Relaxed structures: CuAuO2

In CuAuO2, one Au atom in 8 was replaced by Ni or Pb. All runs used one cell of 32 atoms, in which the atoms and the lattice relaxed.

CuAuO2 (I4122), relaxed in r2SCAN+SOC:
{"group": "I4_122", "cell": {"a": 4.382, "c": 10.639}, "sites": [["Au", "4b", 0, 0, 0.5], ["Cu", "4a", 0, 0, 0], ["O", "8f", 0.235, 0.25, 0.125]]}

CuAuO2 (I4122), relaxed in HISS:
{"group": "I4_122", "cell": {"a": 4.415, "c": 10.469}, "sites": [["Au", "4b", 0, 0, 0.5], ["Cu", "4a", 0, 0, 0], ["O", "8f", 0.2301, 0.25, 0.625]]}

Ni substituting for Au in CuAuO2 (I4122), 1 in 8, relaxed in r2SCAN:
{"group": "I222", "cell": {"a": 6.081, "b": 6.213, "c": 21.1}, "sites": [["Au", "2d", 0, 0.5, 0], ["Au", "4i", 0, 0, 0.2501], ["Au", "8k", 0.2421, 0.2555, 0.377], ["Cu", "2a", 0, 0, 0], ["Cu", "2c", 0, 0, 0.5], ["Cu", "4j", 0, 0.5, 0.2492], ["Cu", "8k", 0.2394, 0.2506, 0.6228], ["Ni", "2b", 0, 0.5, 0.5], ["O", "8k", 0.2325, 0.4887, 0.559], ["O", "8k", 0.2384, 0.0076, 0.5625], ["O", "8k", 0.2398, 0.4875, 0.6865], ["O", "8k", 0.2407, 0.4939, 0.1859]]}

Ni substituting for Au in CuAuO2 (I4122), 1 in 8, relaxed in PBEsol:
{"group": "I222", "cell": {"a": 6.074, "b": 6.201, "c": 20.925}, "sites": [["Au", "2d", 0, 0.5, 0], ["Au", "4i", 0, 0, 0.25], ["Au", "8k", 0.242, 0.255, 0.377], ["Cu", "2a", 0, 0, 0], ["Cu", "2c", 0, 0, 0.5], ["Cu", "4j", 0, 0.5, 0.2493], ["Cu", "8k", 0.2389, 0.2508, 0.6228], ["Ni", "2b", 0, 0.5, 0.5], ["O", "8k", 0.2327, 0.489, 0.5589], ["O", "8k", 0.2382, 0.0081, 0.5626], ["O", "8k", 0.2398, 0.4875, 0.6863], ["O", "8k", 0.2406, 0.4933, 0.186]]}

Ni substituting for Au in CuAuO2 (I4122), 1 in 8, relaxed in r2SCAN+SOC:
{"group": "I222", "cell": {"a": 6.076, "b": 6.202, "c": 21.127}, "sites": [["Au", "2d", 0, 0.5, 0], ["Au", "4i", 0, 0, 0.2501], ["Au", "8k", 0.2423, 0.2559, 0.377], ["Cu", "2a", 0, 0, 0], ["Cu", "2c", 0, 0, 0.5], ["Cu", "4j", 0, 0.5, 0.2491], ["Cu", "8k", 0.2399, 0.2504, 0.6228], ["Ni", "2b", 0, 0.5, 0.5], ["O", "8k", 0.233, 0.4897, 0.5591], ["O", "8k", 0.2398, 0.0059, 0.5625], ["O", "8k", 0.2412, 0.4883, 0.6866], ["O", "8k", 0.2423, 0.4956, 0.1859]]}

Ni substituting for Au in CuAuO2 (I4122), 1 in 8, relaxed in HSE06:
{"group": "I222", "cell": {"a": 6.147, "b": 6.252, "c": 20.96}, "sites": [["Au", "2d", 0, 0.5, 0], ["Au", "4i", 0, 0, 0.2504], ["Au", "8k", 0.2454, 0.2548, 0.3763], ["Cu", "2a", 0, 0, 0], ["Cu", "2c", 0, 0, 0.5], ["Cu", "4j", 0, 0.5, 0.2483], ["Cu", "8k", 0.2402, 0.2532, 0.6213], ["Ni", "2b", 0, 0.5, 0.5], ["O", "8k", 0.2324, 0.4953, 0.44], ["O", "8k", 0.2452, 0.0043, 0.3141], ["O", "8k", 0.248, 0.0015, 0.8126], ["O", "8k", 0.2488, 0.4921, 0.9377]]}

Ni substituting for Au in CuAuO2 (I4122), 1 in 8, relaxed in HISS:
{"group": "I222", "cell": {"a": 6.089, "b": 6.235, "c": 20.912}, "sites": [["Au", "2d", 0, 0.5, 0], ["Au", "4i", 0, 0, 0.2496], ["Au", "8k", 0.248, 0.2523, 0.376], ["Cu", "2a", 0, 0, 0], ["Cu", "2c", 0, 0, 0.5], ["Cu", "4j", 0, 0.5, 0.2488], ["Cu", "8k", 0.2438, 0.2552, 0.6204], ["Ni", "2b", 0, 0.5, 0.5], ["O", "8k", 0.2362, 0.4841, 0.4405], ["O", "8k", 0.2413, 0.01, 0.3131], ["O", "8k", 0.2428, 0.4902, 0.9372], ["O", "8k", 0.2445, 0.0066, 0.8136]]}

Pb substituting for Au in CuAuO2 (I4122), 1 in 8, relaxed in r2SCAN:
32
Lattice="-4.4078 -4.4078 0.0136 4.4289 -4.4289 0 4.4022 -0.0266 10.6423" pbc="T T T"
Pb 1.712 -6.128 0.018
Cu -0.218 -4.198 0.018
Au 2.11 -2.118 0.011
Cu 0.065 -0.074 0.011
O -1.147 -5.43 1.32
O 3.534 -5.552 1.399
O 1.025 -3.228 1.363
O 0.944 -7.82 1.475
Cu -0.059 -6.713 2.726
Au -2.248 -4.428 2.718
Au 2.318 -4.406 2.679
Cu 0.03 -2.207 2.698
O -1.092 -5.604 3.961
O 1.13 -3.243 3.969
O 1.186 -7.75 4.124
O 3.385 -5.713 4.066
Au 0.077 -4.472 5.281
Cu 2.251 -2.281 5.291
Cu 2.267 -6.694 5.387
Au 4.458 -4.52 5.396
O 1.271 -3.399 6.611
O 3.307 -1.2 6.553
O 3.229 -5.573 6.709
O 5.59 -3.351 6.717
Au 4.393 -6.76 7.999
Cu 2.193 -4.473 7.979
Cu 6.699 -4.384 7.952
Au 4.414 -2.194 7.96
O 3.377 -0.958 9.203
O 3.214 -5.467 9.315
O 1.109 -3.548 9.278
O 5.416 -3.296 9.357

Pb substituting for Au in CuAuO2 (I4122), 1 in 8, relaxed in PBEsol:
32
Lattice="-4.4106 -4.4106 0.0067 4.4123 -4.4123 0 4.4035 -0.0088 10.5632" pbc="T T T"
Pb 1.711 -6.13 0.014
Cu -0.196 -4.223 0.014
Au 2.119 -2.127 0.011
Cu 0.064 -0.072 0.011
O -1.135 -5.44 1.312
O 3.521 -5.518 1.395
O 1.029 -3.237 1.355
O 0.918 -7.815 1.453
Cu -0.076 -6.703 2.693
Au -2.252 -4.428 2.692
Au 2.302 -4.388 2.659
Cu 0.037 -2.192 2.682
O -1.096 -5.599 3.933
O 1.13 -3.237 3.945
O 3.352 -5.665 4.029
O 1.152 -7.71 4.073
Au 0.056 -4.455 5.242
Cu 2.241 -6.667 5.334
Au 4.44 -4.484 5.349
Cu 2.239 -2.256 5.258
O 3.282 -1.167 6.518
O 3.221 -5.557 6.646
O 1.237 -3.368 6.562
O 5.583 -3.332 6.658
Au 4.372 -6.73 7.932
Cu 2.177 -4.465 7.909
Cu 6.687 -4.351 7.898
Au 4.412 -2.176 7.899
O 3.388 -0.933 9.138
O 3.222 -5.457 9.236
O 1.091 -3.536 9.196
O 5.425 -3.293 9.279

Pb substituting for Au in CuAuO2 (I4122), 1 in 8, relaxed in r2SCAN+SOC:
32
Lattice="-4.4185 -4.4185 0.0151 4.4044 -4.4044 0 4.3935 -0.0109 10.689" pbc="T T T"
Pb 1.672 -6.099 0.018
Cu -0.255 -4.171 0.018
Au 2.096 -2.105 0.011
Cu 0.045 -0.054 0.011
O -1.175 -5.367 1.262
O 3.488 -5.481 1.407
O 1.097 -3.178 1.436
O 0.93 -7.795 1.489
Cu -0.051 -6.701 2.742
Au -2.238 -4.425 2.72
Au 2.315 -4.36 2.713
Cu 0.033 -2.163 2.719
O -1.075 -5.597 3.952
O 1.121 -3.243 4.01
O 3.346 -5.636 4.078
O 1.203 -7.778 4.178
Au 0.067 -4.482 5.298
Cu 2.251 -2.28 5.309
Cu 2.247 -6.688 5.417
Au 4.448 -4.505 5.428
O 3.34 -1.236 6.548
O 1.198 -3.38 6.648
O 3.209 -5.559 6.716
O 5.563 -3.363 6.774
Au 4.327 -6.753 8.013
Cu 2.13 -4.47 8.007
Cu 6.668 -4.387 7.984
Au 4.392 -2.2 8.005
O 3.357 -0.964 9.236
O 3.144 -5.534 9.289
O 1.043 -3.522 9.318
O 5.333 -3.263 9.463

Pb substituting for Au in CuAuO2 (I4122), 1 in 8, relaxed in HSE06:
32
Lattice="-4.508 -4.508 -0.0055 4.4369 -4.4369 0 4.4792 0.0423 10.7229" pbc="T T T"
Pb 1.616 -6.133 0.008
Cu 4.293 -4.302 0.011
Cu -0.385 -4.131 0.008
Au 2.08 -2.089 0.011
O -1.303 -5.343 1.109
O 3.367 -5.228 1.368
O 1.091 -7.84 1.568
O 1.251 -3.019 1.58
Cu 0.183 -6.687 2.742
Au -2.16 -4.49 2.712
Cu 0.09 -1.986 2.695
Au 2.371 -4.215 2.767
O -0.838 -5.551 3.822
O 3.471 -5.42 3.958
O 1.188 -3.325 4.163
O 1.383 -8.068 4.297
Au 0.103 -4.586 5.31
Cu 2.39 -2.398 5.341
Cu 2.36 -6.864 5.398
Au 4.549 -4.578 5.429
O 3.593 -1.42 6.442
O 3.287 -5.663 6.576
O 0.946 -3.509 6.781
O 5.514 -3.636 6.917
Au 4.177 -6.846 7.972
Cu 6.65 -4.658 7.997
Cu 1.949 -4.565 8.044
Au 4.452 -2.315 8.027
O 2.981 -5.725 9.159
O 3.365 -1.129 9.171
O 0.754 -3.404 9.371
O 5.305 -3.171 9.63
